Relaxed structures: Y6ScGaN8

One point defect at a time was put into Y6ScGaN8: Y vacancy (site 2 of 3); Y interstitial; H interstitial. The perfect cell has 48 atoms. Its lattice was held, and the atoms relaxed.

Y6ScGaN8 (started in R-3m), relaxed in HSEsol:
{"group": "C2/m", "cell": {"a": 5.813, "b": 3.356, "c": 21.696, "beta": 95.12}, "sites": [["Ga", "2d", 0, 0.5, 0.5], ["N", "4i", 0.0601, 0.5, 0.6804], ["N", "4i", 0.063, 0, 0.1888], ["N", "4i", 0.184, 0, 0.5524], ["N", "4i", 0.1861, 0.5, 0.0583], ["Sc", "2a", 0, 0, 0], ["Y", "4i", 0.1255, 0.5, 0.8767], ["Y", "4i", 0.1285, 0, 0.3853], ["Y", "4i", 0.2485, 0, 0.7457]]}

Y6ScGaN8 (started in R-3m), relaxed in HSE06:
{"group": "C2/m", "cell": {"a": 5.853, "b": 3.379, "c": 21.869, "beta": 95.12}, "sites": [["Ga", "2d", 0, 0.5, 0.5], ["N", "4i", 0.0601, 0.5, 0.6806], ["N", "4i", 0.063, 0, 0.1888], ["N", "4i", 0.1841, 0, 0.5527], ["N", "4i", 0.1861, 0.5, 0.0583], ["Sc", "2a", 0, 0, 0], ["Y", "4i", 0.1255, 0.5, 0.8767], ["Y", "4i", 0.1284, 0, 0.385], ["Y", "4i", 0.2486, 0, 0.7459]]}

A neutral Y vacancy (site 2 of 3) in Y6ScGaN8 (R-3m), 48-atom cell, spin-polarized, relaxed in r2SCAN:
47
Lattice="5.0828 2.9345 0 0 5.8691 0 0 -1.9564 21.8202" pbc="T T T"
N 1.693 0.977 1.284
N 0.002 3.912 1.284
N 3.389 3.915 1.284
Y 0.001 1.956 2.683
Y 3.389 1.957 2.668
Y 1.694 4.89 2.683
N 0.001 0 4.117
N 1.694 2.935 4.117
N 3.389 5.869 4.118
Y 1.698 0.977 5.544
Y 3.389 3.915 5.544
Y 5.079 6.846 5.544
N 3.389 1.956 6.961
N 1.695 4.891 6.962
N 5.082 4.891 6.962
Y 0 0 8.389
Y 1.694 2.935 8.389
Y 3.389 5.869 8.454
N 1.679 0.987 9.741
N 0.015 3.922 9.741
N 3.389 3.895 9.741
Ga 0.089 1.904 10.928
Ga 3.389 2.055 10.928
Ga 1.605 4.839 10.928
N 0 0.001 12.006
N 1.694 2.935 12.006
N 3.389 5.871 12.058
Y 1.731 0.958 13.483
Y 3.389 3.955 13.482
Y 5.046 6.827 13.483
N 0.13 1.882 14.753
N 3.389 2.107 14.753
N 1.564 4.816 14.753
Y 1.695 2.935 16.287
Y 5.082 2.935 16.287
N 1.561 1.055 17.805
N 3.389 3.759 17.805
N 0.133 3.99 17.805
Y 3.389 1.915 19.072
Y 1.731 4.912 19.072
Y 5.047 4.912 19.072
N 0 0 20.605
N 1.694 2.934 20.605
N 3.389 5.868 20.565
Sc 1.669 0.992 21.797
Sc 0.025 3.927 21.797
Sc 3.389 3.884 21.797

A neutral Y vacancy (site 2 of 3) in Y6ScGaN8 (R-3m), 48-atom cell, spin-polarized, relaxed in PBEsol:
47
Lattice="5.0504 2.9159 0 0 5.8317 0 0 -1.9439 21.6474" pbc="T T T"
N 1.682 0.971 1.272
N 0.002 3.887 1.272
N 3.367 3.89 1.272
Y 3.367 1.944 2.645
Y 0 1.944 2.66
Y 1.683 4.859 2.66
N 0.001 0 4.084
N 1.683 2.916 4.084
N 3.367 5.831 4.085
Y 1.686 0.972 5.499
Y 3.367 3.889 5.499
Y 5.048 6.803 5.499
N 0 1.944 6.907
N 3.367 1.944 6.907
N 1.683 4.86 6.907
Y 0 0.001 8.332
Y 1.683 2.916 8.332
Y 3.367 5.832 8.369
N 1.677 0.977 9.661
N 0.006 3.893 9.661
N 3.367 3.881 9.661
Ga 0.055 1.912 10.843
Ga 3.367 2.007 10.843
Ga 1.629 4.828 10.843
N 0 0.001 11.916
N 1.683 2.916 11.916
N 3.367 5.832 11.949
Y 1.719 0.952 13.378
Y 3.367 3.929 13.378
Y 5.015 6.783 13.378
N 0.135 1.866 14.638
N 3.367 2.1 14.638
N 1.549 4.782 14.638
Y 0 0 16.155
Y 1.684 2.916 16.155
N 1.547 1.05 17.666
N 3.367 3.73 17.666
N 0.136 3.966 17.666
Y 3.367 1.901 18.921
Y 1.721 4.881 18.921
Y 5.013 4.881 18.921
N 0 -0.001 20.444
N 1.683 2.915 20.444
N 3.367 5.831 20.41
Sc 1.659 0.986 21.623
Sc 0.025 3.902 21.623
Sc 3.367 3.859 21.624

A neutral Y vacancy (site 2 of 3) in Y6ScGaN8 (R-3m), 48-atom cell, spin-polarized, relaxed in r2SCAN+rVV10:
47
Lattice="5.0724 2.9286 0 0 5.8571 0 0 -1.9524 21.7674" pbc="T T T"
N 1.689 0.975 1.279
N 0.001 3.904 1.279
N 3.382 3.907 1.279
Y 0 1.952 2.677
Y 3.382 1.953 2.663
Y 1.69 4.881 2.677
N 0.001 0 4.108
N 1.69 2.929 4.108
N 3.382 5.857 4.109
Y 1.694 0.975 5.532
Y 3.382 3.907 5.532
Y 5.069 6.832 5.532
N 3.382 1.952 6.947
N 1.691 4.881 6.947
N 5.072 4.881 6.947
Y 0 0 8.374
Y 1.691 2.929 8.374
Y 3.382 5.857 8.429
N 1.679 0.983 9.721
N 0.012 3.912 9.721
N 3.382 3.891 9.721
Ga 0.076 1.908 10.902
Ga 3.382 2.037 10.902
Ga 1.615 4.837 10.902
N 0 0.001 11.979
N 1.691 2.929 11.979
N 3.382 5.859 12.021
Y 1.726 0.956 13.447
Y 3.382 3.946 13.446
Y 5.037 6.813 13.447
N 0.127 1.879 14.718
N 3.382 2.1 14.718
N 1.564 4.808 14.718
Y 1.692 2.929 16.245
Y 5.072 2.929 16.245
N 1.56 1.051 17.759
N 3.382 3.754 17.759
N 0.13 3.98 17.759
Y 3.382 1.911 19.026
Y 1.727 4.902 19.026
Y 5.036 4.902 19.026
N 3.382 5.856 20.516
N 0 0 20.552
N 1.691 2.928 20.552
Sc 1.667 0.99 21.744
Sc 0.024 3.918 21.744
Sc 3.382 3.877 21.744

A neutral Y interstitial in Y6ScGaN8 (R-3m), 48-atom cell, relaxed in r2SCAN (doubtful: the result may have an error that comes from the set-up or the analysis):
49
Lattice="5.0828 2.9345 0 0 5.8691 0 0 -1.9564 21.8202" pbc="T T T"
Sc 4.614 2.665 0.082
Sc 1.694 3.472 0.088
Sc 3.858 5.599 0.082
N 0 3.915 1.307
N 3.389 3.915 1.307
N 1.694 0.991 1.572
Y 0.025 1.947 2.836
Y 3.364 1.947 2.836
Y 1.694 4.926 2.834
N 1.694 2.943 4.194
N 5.081 2.938 4.191
N 3.39 5.872 4.191
Y 1.694 0.984 5.619
Y 0 3.918 5.601
Y 3.388 3.918 5.601
N 0.001 1.958 7.005
N 3.387 1.958 7.005
N 1.694 4.896 7.005
Y 1.694 2.94 8.397
Y 5.081 2.938 8.397
Y 3.391 5.872 8.397
N 1.694 0.979 9.744
N 0.001 3.915 9.744
N 3.388 3.915 9.744
Ga 0.002 1.956 10.842
Ga 3.387 1.956 10.842
Ga 1.694 4.894 10.837
N 1.694 2.931 11.975
N 5.082 2.935 11.976
N 3.389 5.869 11.976
Y 1.694 0.97 13.282
Y 0.004 3.911 13.281
Y 3.385 3.911 13.281
N 0 1.955 14.712
N 3.388 1.955 14.712
N 1.694 4.889 14.715
Y 1.694 2.905 16.066
Y 5.062 2.942 16.067
Y 3.41 5.876 16.067
N 1.694 0.986 17.537
N 3.4 3.902 17.537
N 5.071 6.837 17.537
Y 1.694 4.885 18.634
Y 0.001 1.952 18.951
Y 3.388 1.952 18.951
N 1.694 2.907 20.406
N 5.065 2.938 20.411
N 3.406 5.872 20.411
Y 1.694 4.884 21.3

A neutral Y interstitial in Y6ScGaN8 (R-3m), 48-atom cell, relaxed in PBEsol (doubtful: the result may have an error that comes from the set-up or the analysis):
49
Lattice="5.0504 2.9159 0 0 5.8317 0 0 -1.9439 21.6474" pbc="T T T"
Sc 4.587 2.651 0.085
Sc 1.683 3.448 0.094
Sc 3.831 5.567 0.085
N 0.001 3.892 1.299
N 3.366 3.892 1.299
N 1.683 0.988 1.557
Y 0.024 1.937 2.819
Y 3.343 1.937 2.819
Y 1.683 4.895 2.818
N 1.683 2.924 4.161
N 5.05 2.921 4.157
N 3.368 5.837 4.157
Y 1.683 0.98 5.578
Y 0 3.894 5.56
Y 3.366 3.894 5.56
N 0.001 1.946 6.951
N 3.365 1.946 6.951
N 1.683 4.865 6.951
Y 1.683 2.923 8.333
Y 5.048 2.92 8.333
Y 3.369 5.836 8.333
N 1.683 0.974 9.663
N 0.001 3.891 9.664
N 3.366 3.891 9.664
Ga 0.002 1.944 10.755
Ga 3.365 1.944 10.755
Ga 1.683 4.862 10.752
N 1.683 2.912 11.882
N 5.05 2.915 11.883
N 3.368 5.831 11.883
Y 1.683 0.962 13.175
Y 0.003 3.884 13.174
Y 3.364 3.884 13.174
N 0 1.942 14.593
N 3.367 1.942 14.593
N 1.683 4.857 14.597
Y 1.683 2.886 15.936
Y 5.031 2.92 15.937
Y 3.387 5.835 15.937
N 1.683 0.982 17.397
N 3.382 3.874 17.397
N 5.035 6.79 17.397
Y 1.683 4.851 18.485
Y 0.001 1.937 18.795
Y 3.366 1.937 18.795
N 1.683 2.887 20.244
N 5.027 2.917 20.248
N 3.39 5.833 20.248
Y 1.683 4.855 21.124

A neutral Y interstitial in Y6ScGaN8 (R-3m), 48-atom cell, relaxed in r2SCAN+rVV10 (doubtful: the result may have an error that comes from the set-up or the analysis):
49
Lattice="5.0724 2.9286 0 0 5.8571 0 0 -1.9524 21.7674" pbc="T T T"
Sc 4.611 2.663 0.083
Sc 1.691 3.458 0.088
Sc 3.843 5.592 0.083
N 0 3.907 1.307
N 3.382 3.907 1.307
N 1.691 0.987 1.565
Y 0.023 1.943 2.828
Y 3.358 1.943 2.828
Y 1.691 4.913 2.827
N 1.691 2.936 4.184
N 5.071 2.931 4.182
N 3.383 5.859 4.182
Y 1.691 0.981 5.606
Y 0 3.909 5.589
Y 3.381 3.909 5.589
N 0.001 1.954 6.99
N 3.38 1.954 6.99
N 1.691 4.885 6.99
Y 1.691 2.933 8.379
Y 5.071 2.931 8.379
Y 3.384 5.86 8.379
N 1.691 0.977 9.723
N 0.001 3.907 9.723
N 3.381 3.907 9.723
Ga 0.002 1.952 10.816
Ga 3.38 1.952 10.816
Ga 1.691 4.883 10.811
N 1.691 2.925 11.944
N 5.072 2.929 11.944
N 3.382 5.858 11.944
Y 1.691 0.969 13.248
Y 0.004 3.904 13.247
Y 3.378 3.904 13.247
N 0 1.951 14.674
N 3.381 1.951 14.674
N 1.691 4.879 14.678
Y 1.691 2.901 16.027
Y 5.052 2.936 16.027
Y 3.402 5.865 16.027
N 1.691 0.986 17.494
N 3.394 3.894 17.493
N 5.06 6.823 17.493
Y 1.691 4.876 18.59
Y 0.001 1.949 18.906
Y 3.381 1.949 18.906
N 1.691 2.899 20.356
N 5.052 2.934 20.36
N 3.402 5.863 20.36
Y 1.691 4.875 21.244

A neutral Y interstitial in Y6ScGaN8 (R-3m), 48-atom cell, relaxed in HSE06 (doubtful: the result may have an error that comes from the set-up or the analysis):
49
Lattice="5.0688 2.9265 0 0 5.853 0 0 -1.951 21.7819" pbc="T T T"
Sc 4.598 2.655 0.073
Sc 1.69 3.466 0.076
Sc 3.85 5.582 0.073
N 0 3.903 1.294
N 3.379 3.903 1.294
N 1.69 0.983 1.578
Y 0.026 1.94 2.824
Y 3.353 1.94 2.824
Y 1.69 4.911 2.822
N 1.69 2.934 4.186
N 5.066 2.927 4.185
N 3.382 5.854 4.185
Y 1.69 0.978 5.603
Y 0 3.905 5.584
Y 3.379 3.905 5.584
N 0.002 1.952 6.992
N 3.377 1.952 6.992
N 1.69 4.883 6.992
Y 1.69 2.93 8.377
Y 5.067 2.928 8.377
Y 3.381 5.855 8.377
N 1.69 0.976 9.727
N 0.001 3.905 9.725
N 3.378 3.905 9.725
Ga 0.001 1.951 10.823
Ga 3.378 1.951 10.823
Ga 1.69 4.88 10.817
N 1.69 2.923 11.959
N 5.067 2.926 11.959
N 3.381 5.853 11.959
Y 1.69 0.969 13.264
Y 0.005 3.903 13.263
Y 3.375 3.903 13.263
N 0 1.949 14.692
N 3.379 1.949 14.692
N 1.69 4.876 14.69
Y 1.69 2.9 16.046
Y 5.048 2.936 16.046
Y 3.4 5.862 16.046
N 1.69 0.981 17.506
N 3.387 3.895 17.506
N 5.061 6.821 17.506
Y 1.69 4.874 18.612
Y 0 1.948 18.924
Y 3.379 1.948 18.924
N 1.69 2.908 20.373
N 5.059 2.929 20.377
N 3.389 5.856 20.377
Y 1.69 4.871 21.276

A neutral H interstitial in Y6ScGaN8 (R-3m), 48-atom cell, relaxed in r2SCAN:
49
Lattice="5.0828 2.9345 0 0 5.8691 0 0 -1.9564 21.8202" pbc="T T T"
H 5.048 6.826 0.283
N 1.66 0.958 1.245
N 3.354 3.893 1.245
N 5.048 6.828 1.314
Y 3.34 1.945 2.716
Y 1.673 4.879 2.716
Y 5.048 4.856 2.716
N 1.657 2.916 4.097
N 5.048 2.911 4.097
N 3.357 5.851 4.097
Y 5.048 6.828 5.549
Y 1.66 0.958 5.557
Y 3.354 3.893 5.557
N 3.353 1.938 6.96
N 1.661 4.872 6.96
N 5.048 4.87 6.96
Y 1.659 2.915 8.404
Y 5.048 2.914 8.404
Y 3.354 5.849 8.404
N 1.66 0.959 9.752
N 3.354 3.893 9.752
N 5.048 6.828 9.751
Ga 3.353 1.937 10.907
Ga 1.66 4.871 10.907
Ga 5.048 4.87 10.908
N 1.659 2.914 12.047
N 5.048 2.915 12.047
N 3.354 5.848 12.047
Y 1.66 0.958 13.413
Y 3.353 3.893 13.413
Y 5.048 6.829 13.413
N 3.354 1.936 14.838
N 1.66 4.87 14.838
N 5.048 4.871 14.841
Y 1.657 2.913 16.263
Y 5.048 2.918 16.263
Y 3.357 5.847 16.263
N 1.663 0.957 17.7
N 3.351 3.891 17.7
N 5.048 6.831 17.7
Y 3.354 1.936 19.081
Y 1.66 4.87 19.081
Y 5.048 4.87 19.144
N 1.656 2.913 20.566
N 5.048 2.919 20.566
N 3.357 5.848 20.566
Sc 1.808 0.872 21.788
Sc 5.048 1.129 21.788
Sc 3.205 3.807 21.788

A neutral H interstitial in Y6ScGaN8 (R-3m), 48-atom cell, relaxed in PBEsol:
49
Lattice="5.0504 2.9159 0 0 5.8317 0 0 -1.9439 21.6474" pbc="T T T"
H 5.016 6.783 0.243
N 1.649 0.952 1.236
N 3.333 3.868 1.236
N 5.016 6.784 1.293
Y 3.321 1.931 2.692
Y 1.66 4.847 2.692
Y 5.016 4.827 2.691
N 1.646 2.897 4.064
N 5.016 2.893 4.064
N 3.336 5.813 4.064
Y 1.649 0.952 5.51
Y 3.333 3.868 5.51
Y 5.016 6.784 5.504
N 3.332 1.925 6.905
N 1.65 4.841 6.905
N 5.016 4.839 6.905
Y 1.649 2.896 8.337
Y 5.016 2.895 8.337
Y 3.333 5.812 8.337
N 1.649 0.953 9.671
N 3.332 3.869 9.671
N 5.016 6.785 9.67
Ga 3.332 1.924 10.822
Ga 1.65 4.84 10.822
Ga 5.016 4.839 10.822
N 1.649 2.895 11.956
N 5.016 2.896 11.956
N 3.333 5.811 11.956
Y 1.65 0.952 13.308
Y 3.332 3.868 13.308
Y 5.016 6.785 13.308
N 3.333 1.924 14.723
N 1.649 4.839 14.723
N 5.016 4.84 14.725
Y 1.647 2.895 16.137
Y 5.016 2.899 16.137
Y 3.335 5.81 16.137
N 1.653 0.95 17.563
N 3.329 3.866 17.563
N 5.016 6.788 17.563
Y 3.333 1.924 18.936
Y 1.649 4.839 18.936
Y 5.016 4.839 18.992
N 1.642 2.892 20.406
N 5.016 2.904 20.407
N 3.34 5.808 20.406
Sc 1.79 0.871 21.619
Sc 5.016 1.114 21.619
Sc 3.192 3.787 21.619

A neutral H interstitial in Y6ScGaN8 (R-3m), 48-atom cell, relaxed in r2SCAN+rVV10:
49
Lattice="5.0724 2.9286 0 0 5.8571 0 0 -1.9524 21.7674" pbc="T T T"
H 5.038 6.813 0.272
N 1.656 0.956 1.244
N 3.347 3.885 1.244
N 5.038 6.814 1.305
Y 3.334 1.941 2.709
Y 5.038 4.846 2.709
Y 1.67 4.869 2.709
N 1.653 2.91 4.088
N 5.038 2.905 4.088
N 3.35 5.839 4.088
Y 1.656 0.956 5.544
Y 3.347 3.885 5.544
Y 5.038 6.814 5.536
N 3.346 1.934 6.945
N 1.657 4.862 6.945
N 5.038 4.86 6.945
Y 1.656 2.909 8.385
Y 5.038 2.908 8.385
Y 3.348 5.837 8.385
N 1.656 0.957 9.731
N 3.347 3.885 9.731
N 5.038 6.814 9.73
Ga 3.346 1.933 10.881
Ga 1.657 4.861 10.881
Ga 5.038 4.86 10.882
N 1.656 2.908 12.016
N 5.038 2.909 12.016
N 3.347 5.836 12.016
Y 1.657 0.956 13.379
Y 3.346 3.885 13.379
Y 5.038 6.815 13.378
N 3.347 1.932 14.802
N 1.656 4.861 14.802
N 5.038 4.861 14.804
Y 1.654 2.907 16.223
Y 5.038 2.912 16.223
Y 3.35 5.836 16.223
N 1.66 0.955 17.657
N 3.344 3.883 17.657
N 5.038 6.817 17.657
Y 3.347 1.932 19.037
Y 1.656 4.861 19.037
Y 5.038 4.86 19.096
N 1.652 2.906 20.517
N 5.038 2.914 20.517
N 3.352 5.835 20.517
Sc 1.8 0.873 21.736
Sc 5.038 1.122 21.737
Sc 3.203 3.801 21.736
